Relaxed structures: Sn3Ge4Se2Te5

One point defect at a time was put into Sn3Ge4Se2Te5: Ge vacancy (site 1 of 4); Sn-on-Se antisite (next to 3 Ge and 3 Sn). The perfect cell has 42 atoms. Its lattice was held, and the atoms relaxed.

Sn3Ge4Se2Te5 (Cm), relaxed in r2SCAN:
{"group": "Cm", "cell": {"a": 7.865, "b": 4.243, "c": 24.522, "beta": 98.37}, "sites": [["Ge", "2a", 0.0265, 0, 0.0082], ["Ge", "2a", 0.1521, 0, 0.4125], ["Ge", "2a", 0.2463, 0.5, 0.1484], ["Ge", "2a", 0.4451, 0, 0.2724], ["Se", "2a", 0.0301, 0, 0.2149], ["Se", "2a", 0.1069, 0.5, 0.949], ["Sn", "2a", 0.0606, 0.5, 0.719], ["Sn", "2a", 0.2888, 0, 0.8772], ["Sn", "2a", 0.3461, 0.5, 0.5613], ["Te", "2a", 0.1741, 0, 0.6436], ["Te", "2a", 0.2484, 0.5, 0.3464], ["Te", "2a", 0.3331, 0, 0.0809], ["Te", "2a", 0.3932, 0.5, 0.8007], ["Te", "2a", 0.4596, 0, 0.4865]]}

Sn3Ge4Se2Te5 (Cm), relaxed in PBEsol:
{"group": "Cm", "cell": {"a": 7.438, "b": 4.213, "c": 24.231, "beta": 96.23}, "sites": [["Ge", "2a", 0.0114, 0, 0.0108], ["Ge", "2a", 0.1403, 0, 0.4128], ["Ge", "2a", 0.2344, 0.5, 0.1512], ["Ge", "2a", 0.4369, 0, 0.2729], ["Se", "2a", 0.0425, 0, 0.2126], ["Se", "2a", 0.1165, 0.5, 0.949], ["Sn", "2a", 0.0554, 0.5, 0.721], ["Sn", "2a", 0.2792, 0, 0.8804], ["Sn", "2a", 0.3414, 0.5, 0.5618], ["Te", "2a", 0.1848, 0, 0.6414], ["Te", "2a", 0.2591, 0.5, 0.3437], ["Te", "2a", 0.3366, 0, 0.0805], ["Te", "2a", 0.4022, 0.5, 0.8003], ["Te", "2a", 0.4701, 0, 0.4825]]}

A neutral Ge vacancy (site 1 of 4) in Sn3Ge4Se2Te5 (Cm), 42-atom cell, relaxed in r2SCAN:
41
Lattice="3.9325 -6.3648 0.0134 -3.9325 -6.3648 -0.0134 3.6539 0 -24.2485" pbc="T T T"
Se 2.597 -6.365 -23
Se 2.536 -10.356 -22.911
Se 2.536 -2.374 -22.911
Sn 0.912 -8.565 -21.364
Sn 4.908 -6.365 -21.399
Sn 0.912 -4.165 -21.364
Te 3.788 -8.432 -19.423
Te 3.788 -4.297 -19.423
Te -0.231 -6.365 -19.308
Sn 2.22 -10.623 -17.529
Sn 2.22 -2.107 -17.529
Sn 2.136 -6.365 -17.443
Te 4.955 -6.365 -15.659
Te 0.996 -8.491 -15.606
Te 0.996 -4.238 -15.606
Sn -0.611 -6.365 -13.694
Sn 3.312 -8.481 -13.622
Sn 3.312 -4.248 -13.622
Te 2.14 -10.606 -11.84
Te 2.126 -6.365 -11.819
Te 2.14 -2.123 -11.84
Ge 0.34 -8.497 -9.995
Ge 4.265 -6.365 -9.975
Ge 0.34 -4.233 -9.995
Te 3.247 -8.478 -8.406
Te -0.68 -6.365 -8.414
Te 3.247 -4.252 -8.406
Ge 1.412 -10.644 -6.549
Ge 1.417 -6.365 -6.549
Ge 1.412 -2.085 -6.549
Se 0.503 -8.491 -5.207
Se 4.481 -6.365 -5.182
Se 0.503 -4.238 -5.207
Ge 2.459 -8.419 -3.508
Ge -1.28 -6.365 -3.486
Ge 2.459 -4.311 -3.508
Te 1.565 -10.602 -1.948
Te 1.52 -6.365 -1.901
Te 1.565 -2.127 -1.948
Ge -0.234 -8.433 -0.227
Ge -0.234 -4.297 -0.227

A neutral Ge vacancy (site 1 of 4) in Sn3Ge4Se2Te5 (Cm), 42-atom cell, relaxed in PBEsol:
41
Lattice="3.7184 -6.3192 0.0719 -3.7184 -6.3192 -0.0719 3.0937 0 -24.0329" pbc="T T T"
Se 1.994 -10.392 -22.79
Se 2.074 -6.319 -22.832
Se 1.994 -2.247 -22.79
Sn 0.638 -8.45 -21.275
Sn 4.399 -6.319 -21.274
Sn 0.638 -4.188 -21.275
Te 3.191 -8.396 -19.231
Te -0.568 -6.319 -19.204
Te 3.191 -4.243 -19.231
Sn 1.845 -10.526 -17.393
Sn 1.816 -6.319 -17.364
Sn 1.845 -2.112 -17.393
Te 0.603 -8.424 -15.441
Te 4.335 -6.319 -15.388
Te 0.603 -4.214 -15.441
Sn -0.767 -6.319 -13.568
Sn 2.955 -8.427 -13.482
Sn 2.955 -4.212 -13.482
Te 1.736 -10.535 -11.611
Te 1.738 -6.319 -11.61
Te 1.736 -2.104 -11.611
Ge 0.264 -8.436 -9.908
Ge 0.264 -4.203 -9.908
Ge 3.98 -6.319 -9.834
Te -0.847 -6.319 -8.29
Te 2.86 -8.416 -8.244
Te 2.86 -4.222 -8.244
Ge 1.305 -10.605 -6.49
Ge 1.354 -6.319 -6.476
Ge 1.305 -2.033 -6.49
Se 0.315 -8.429 -5.128
Se 0.315 -4.21 -5.128
Se 4.056 -6.319 -5.046
Ge 2.39 -8.412 -3.523
Ge -1.068 -6.319 -3.53
Ge 2.39 -4.227 -3.523
Te 1.431 -10.52 -1.931
Te 1.405 -6.319 -1.885
Te 1.431 -2.119 -1.931
Ge -0.084 -8.43 -0.313
Ge -0.084 -4.209 -0.313

A neutral Sn-on-Se antisite (next to 3 Ge and 3 Sn) in Sn3Ge4Se2Te5 (Cm), 42-atom cell, relaxed in r2SCAN:
42
Lattice="3.9325 -6.3648 0.0134 -3.9325 -6.3648 -0.0134 3.6539 0 -24.2485" pbc="T T T"
Se 2.608 -10.67 -22.995
Sn 2.45 -6.365 -23.037
Se 2.608 -2.06 -22.995
Sn 0.917 -8.422 -21.313
Sn 0.917 -4.308 -21.313
Sn 4.724 -6.365 -21.17
Te -0.214 -6.365 -19.424
Te 3.729 -8.485 -19.336
Te 3.729 -4.245 -19.336
Sn 2.163 -6.365 -17.54
Sn 2.133 -10.608 -17.402
Sn 2.133 -2.122 -17.402
Te 0.984 -8.471 -15.612
Te 4.892 -6.365 -15.575
Te 0.984 -4.259 -15.612
Sn 3.281 -8.5 -13.625
Sn -0.662 -6.365 -13.62
Sn 3.281 -4.23 -13.625
Te 2.11 -10.609 -11.799
Te 2.126 -6.365 -11.819
Te 2.11 -2.12 -11.799
Ge 0.341 -8.487 -10.014
Ge 4.276 -6.365 -10.012
Ge 0.341 -4.242 -10.014
Te 3.282 -8.489 -8.407
Te -0.658 -6.365 -8.414
Te 3.282 -4.241 -8.407
Ge 1.466 -10.614 -6.607
Ge 1.463 -6.365 -6.606
Ge 1.466 -2.116 -6.607
Se 0.581 -8.468 -5.225
Se 4.544 -6.365 -5.215
Se 0.581 -4.261 -5.225
Ge 2.544 -8.445 -3.581
Ge -1.312 -6.365 -3.593
Ge 2.544 -4.285 -3.581
Te 1.624 -10.585 -2.008
Te 1.624 -2.145 -2.008
Te 1.589 -6.365 -1.946
Ge -0.254 -8.571 -0.206
Ge -0.254 -4.159 -0.206
Ge 3.801 -6.365 -0.116

A neutral Sn-on-Se antisite (next to 3 Ge and 3 Sn) in Sn3Ge4Se2Te5 (Cm), 42-atom cell, relaxed in PBEsol:
42
Lattice="3.7184 -6.3192 0.0719 -3.7184 -6.3192 -0.0719 3.0937 0 -24.0329" pbc="T T T"
Sn 1.977 -6.319 -22.899
Se 2.053 -10.555 -22.83
Se 2.053 -2.083 -22.83
Sn 0.627 -8.408 -21.2
Sn 0.627 -4.23 -21.2
Sn 4.285 -6.319 -21.075
Te -0.542 -6.319 -19.28
Te 3.177 -8.421 -19.185
Te 3.177 -4.218 -19.185
Sn 1.812 -6.319 -17.354
Sn 1.817 -10.54 -17.306
Sn 1.817 -2.099 -17.306
Te 0.608 -8.424 -15.436
Te 4.317 -6.319 -15.362
Te 0.608 -4.215 -15.436
Sn 2.941 -8.436 -13.47
Sn -0.785 -6.319 -13.539
Sn 2.941 -4.202 -13.47
Te 1.727 -10.536 -11.594
Te 1.741 -6.319 -11.598
Te 1.727 -2.103 -11.594
Ge 0.263 -8.419 -9.93
Ge 3.994 -6.319 -9.856
Ge 0.263 -4.22 -9.93
Te -0.841 -6.319 -8.301
Te 2.877 -8.431 -8.246
Te 2.877 -4.207 -8.246
Ge 1.332 -10.546 -6.538
Ge 1.363 -6.319 -6.533
Ge 1.332 -2.092 -6.538
Se 0.355 -8.418 -5.144
Se 4.079 -6.319 -5.075
Se 0.355 -4.22 -5.144
Ge 2.434 -8.387 -3.585
Ge -1.188 -6.319 -3.647
Ge 2.434 -4.252 -3.585
Te 1.463 -10.532 -1.97
Te 1.463 -2.106 -1.97
Te 1.414 -6.319 -1.938
Ge -0.114 -8.521 -0.263
Ge -0.114 -4.118 -0.263
Ge 3.716 -6.319 -0.153
